Relaxed structures: Pb2C

In Pb2C, every C atom was replaced by Si or Sn. Each began in the structure of Pb2C, and the atoms and the lattice relaxed within its symmetry.

Pb2C (I-4m2), relaxed in r2SCAN (our DFT code):
{"group": "I-4m2", "cell": {"a": 3.666, "c": 22.308}, "sites": [["C", "4f", 0, 0.5, 0.5612], ["Pb", "2b", 0, 0, 0.5], ["Pb", "2c", 0, 0.5, 0.25], ["Pb", "4e", 0, 0, 0.1233]]}

Pb2C (I-4m2), relaxed in PBEsol (our DFT code):
{"group": "I-4m2", "cell": {"a": 3.641, "c": 22.093}, "sites": [["C", "4f", 0, 0.5, 0.5616], ["Pb", "2b", 0, 0, 0.5], ["Pb", "2c", 0, 0.5, 0.25], ["Pb", "4e", 0, 0, 0.124]]}

Pb2C (I-4m2), relaxed in optB88-vdW (VASP):
{"group": "I-4m2", "cell": {"a": 3.72, "c": 22.473}, "sites": [["C", "4f", 0, 0.5, 0.5623], ["Pb", "2b", 0, 0, 0.5], ["Pb", "2c", 0, 0.5, 0.25], ["Pb", "4e", 0, 0, 0.125]]}

Pb2C (I-4m2), relaxed in MS2 (VASP):
{"group": "I-4m2", "cell": {"a": 3.666, "c": 22.098}, "sites": [["C", "4f", 0, 0.5, 0.5626], ["Pb", "2b", 0, 0, 0.5], ["Pb", "2c", 0, 0.5, 0.25], ["Pb", "4e", 0, 0, 0.1256]]}

Pb2C (I-4m2), relaxed in OFR2 (VASP):
{"group": "I-4m2", "cell": {"a": 3.656, "c": 22.064}, "sites": [["C", "4f", 0, 0.5, 0.5621], ["Pb", "2b", 0, 0, 0.5], ["Pb", "2c", 0, 0.5, 0.25], ["Pb", "4e", 0, 0, 0.1248]]}

Pb2C (I-4m2), relaxed in LDA (CP2K):
{"group": "I-4m2", "cell": {"a": 3.561, "c": 21.622}, "sites": [["C", "4f", 0, 0.5, 0.0609], ["Pb", "2a", 0, 0, 0], ["Pb", "2d", 0, 0.5, 0.75], ["Pb", "4e", 0, 0, 0.377]]}

Pb2Si (I-4m2), relaxed in PBEsol (our DFT code):
{"group": "I-4m2", "cell": {"a": 4.485, "c": 19.857}, "sites": [["Pb", "2a", 0, 0, 0], ["Pb", "2d", 0, 0.5, 0.75], ["Pb", "4e", 0, 0, 0.3469], ["Si", "4f", 0, 0.5, 0.077]]}

Pb2Si (I-4m2), relaxed in HSE06 (our DFT code):
{"group": "I-4m2", "cell": {"a": 4.513, "c": 19.724}, "sites": [["Pb", "2a", 0, 0, 0], ["Pb", "2d", 0, 0.5, 0.75], ["Pb", "4e", 0, 0, 0.3464], ["Si", "4f", 0, 0.5, 0.0772]]}
